Relaxed structures: WSiC2

The amount of Sc in WSiC2 was varied, by putting it in place of one W atom (site 1 of 3) in cells of 48 and 24 atoms. In each cell the atoms and the lattice relaxed.

Sc substituting for W (site 1 of 3) in WSiC2 (P3m1), 8.33% Sc, relaxed in r2SCAN:
{"group": "P3m1", "cell": {"a": 6.233, "c": 16.624}, "sites": [["C", "1a", 0, 0, 0.0605], ["C", "1a", 0, 0, 0.69], ["C", "1b", "1/3", "2/3", 0.3633], ["C", "1b", "1/3", "2/3", 0.8906], ["C", "1c", "2/3", "1/3", 0.2131], ["C", "1c", "2/3", "1/3", 0.547], ["C", "3d", 0.1664, 0.3328, 0.212], ["C", "3d", 0.167, 0.334, 0.5447], ["C", "3d", 0.3331, 0.1665, 0.364], ["C", "3d", 0.357, 0.1785, 0.8784], ["C", "3d", 0.5003, 0.0007, 0.6972], ["C", "3d", 0.5039, 0.0079, 0.0637], ["Sc", "1a", 0, 0, 0.8241], ["Si", "1a", 0, 0, 0.1743], ["Si", "1c", "2/3", "1/3", 0.3275], ["Si", "1c", "2/3", "1/3", 0.6648], ["Si", "3d", 0.1662, 0.3325, 0.6649], ["Si", "3d", 0.1663, 0.3326, 0.3266], ["Si", "3d", 0.5005, 0.0011, 0.176], ["W", "1b", "1/3", "2/3", 0.0076], ["W", "1b", "1/3", "2/3", 0.4898], ["W", "3d", 0.0144, 0.5072, 0.8274], ["W", "3d", 0.3333, 0.1667, 0.9987], ["W", "3d", 0.3356, 0.1678, 0.4906]]}

Sc substituting for W (site 1 of 3) in WSiC2 (P3m1), 8.33% Sc, relaxed in PBE:
{"group": "P3m1", "cell": {"a": 6.256, "c": 16.712}, "sites": [["C", "1a", 0, 0, 0.0604], ["C", "1a", 0, 0, 0.6903], ["C", "1b", "1/3", "2/3", 0.3634], ["C", "1b", "1/3", "2/3", 0.89], ["C", "1c", "2/3", "1/3", 0.2132], ["C", "1c", "2/3", "1/3", 0.5472], ["C", "3d", 0.1663, 0.3327, 0.212], ["C", "3d", 0.1669, 0.3339, 0.5448], ["C", "3d", 0.333, 0.1665, 0.3641], ["C", "3d", 0.3568, 0.1784, 0.8784], ["C", "3d", 0.5003, 0.0005, 0.6975], ["C", "3d", 0.5036, 0.0073, 0.0637], ["Sc", "1a", 0, 0, 0.8241], ["Si", "1a", 0, 0, 0.1743], ["Si", "1c", "2/3", "1/3", 0.3277], ["Si", "1c", "2/3", "1/3", 0.665], ["Si", "3d", 0.1663, 0.3325, 0.6647], ["Si", "3d", 0.1663, 0.3326, 0.3267], ["Si", "3d", 0.5005, 0.0009, 0.1761], ["W", "1b", "1/3", "2/3", 0.0073], ["W", "1b", "1/3", "2/3", 0.4895], ["W", "3d", 0.0137, 0.5069, 0.8271], ["W", "3d", 0.334, 0.167, 0.9986], ["W", "3d", 0.3358, 0.1679, 0.4904]]}

Sc substituting for W (site 1 of 3) in WSiC2 (P3m1), 8.33% Sc, relaxed in r2SCAN+D3(BJ)-ATM:
{"group": "P3m1", "cell": {"a": 6.219, "c": 16.59}, "sites": [["C", "1a", 0, 0, 0.0606], ["C", "1a", 0, 0, 0.6899], ["C", "1b", "1/3", "2/3", 0.3632], ["C", "1b", "1/3", "2/3", 0.8907], ["C", "1c", "2/3", "1/3", 0.2132], ["C", "1c", "2/3", "1/3", 0.5471], ["C", "3d", 0.1664, 0.3327, 0.2121], ["C", "3d", 0.167, 0.334, 0.5448], ["C", "3d", 0.333, 0.1665, 0.3639], ["C", "3d", 0.3569, 0.1785, 0.8783], ["C", "3d", 0.5003, 0.0007, 0.6971], ["C", "3d", 0.5039, 0.0079, 0.0638], ["Sc", "1a", 0, 0, 0.8239], ["Si", "1a", 0, 0, 0.1743], ["Si", "1c", "2/3", "1/3", 0.3276], ["Si", "1c", "2/3", "1/3", 0.6648], ["Si", "3d", 0.1663, 0.3325, 0.6648], ["Si", "3d", 0.1663, 0.3326, 0.3266], ["Si", "3d", 0.5005, 0.0011, 0.1761], ["W", "1b", "1/3", "2/3", 0.0078], ["W", "1b", "1/3", "2/3", 0.4897], ["W", "3d", 0.0147, 0.5073, 0.8272], ["W", "3d", 0.3333, 0.1667, 0.9987], ["W", "3d", 0.3356, 0.1678, 0.4906]]}

Sc substituting for W (site 1 of 3) in WSiC2 (P3m1), 16.7% Sc, relaxed in r2SCAN:
24
Lattice="3.1299 0 0 -1.565 2.7106 0 0 0 33.2858" pbc="T T T"
C 0 1.807 1.02
Si 0 1.807 2.89
C 1.565 0.904 3.496
Si 1.565 0.904 5.4
C 0 0 6.013
W 0 0 8.117
C 1.565 0.904 9.023
Si 1.565 0.904 11.015
C 0 1.807 11.517
Sc 0 1.807 13.813
C 0 0 14.869
W 0 0 16.755
C 0 1.807 17.692
Si 0 1.807 19.587
C 1.565 0.904 20.184
Si 1.565 0.904 22.105
C 0 0 22.7
W 0 0 24.816
C 1.565 0.904 25.727
Si 1.565 0.904 27.701
C 0 1.807 28.227
W 0 1.807 30.38
C 0 0 31.304
W 0 0 33.273

Sc substituting for W (site 1 of 3) in WSiC2 (P3m1), 16.7% Sc, relaxed in PBE:
24
Lattice="3.1401 0 0 -1.5701 2.7194 0 0 0 33.4808" pbc="T T T"
C 0 1.813 1.025
Si 0 1.813 2.907
C 1.57 0.906 3.515
Si 1.57 0.906 5.432
C 0 0 6.048
W 0 0 8.157
C 1.57 0.906 9.075
Si 1.57 0.906 11.077
C 0 1.813 11.583
Sc 0 1.813 13.885
C 0 0 14.952
W 0 0 16.848
C 0 1.813 17.803
Si 0 1.813 19.708
C 1.57 0.906 20.308
Si 1.57 0.906 22.24
C 0 0 22.838
W 0 0 24.96
C 1.57 0.906 25.882
Si 1.57 0.906 27.864
C 0 1.813 28.399
W 0 1.813 30.553
C 0 0 31.486
W 0 0 33.467

Sc substituting for W (site 1 of 3) in WSiC2 (P3m1), 16.7% Sc, relaxed in r2SCAN+D3(BJ)-ATM:
24
Lattice="3.1224 0 0 -1.5612 2.7041 0 0 0 33.2234" pbc="T T T"
C 0 1.803 1.021
Si 0 1.803 2.887
C 1.561 0.901 3.491
Si 1.561 0.901 5.392
C 0 0 6.002
W 0 0 8.102
C 1.561 0.901 9.01
Si 1.561 0.901 10.994
C 0 1.803 11.496
Sc 0 1.803 13.783
C 0 0 14.838
W 0 0 16.722
C 0 1.803 17.662
Si 0 1.803 19.552
C 1.561 0.901 20.147
Si 1.561 0.901 22.063
C 0 0 22.656
W 0 0 24.768
C 1.561 0.901 25.68
Si 1.561 0.901 27.647
C 0 1.803 28.171
W 0 1.803 30.318
C 0 0 31.244
W 0 0 33.212
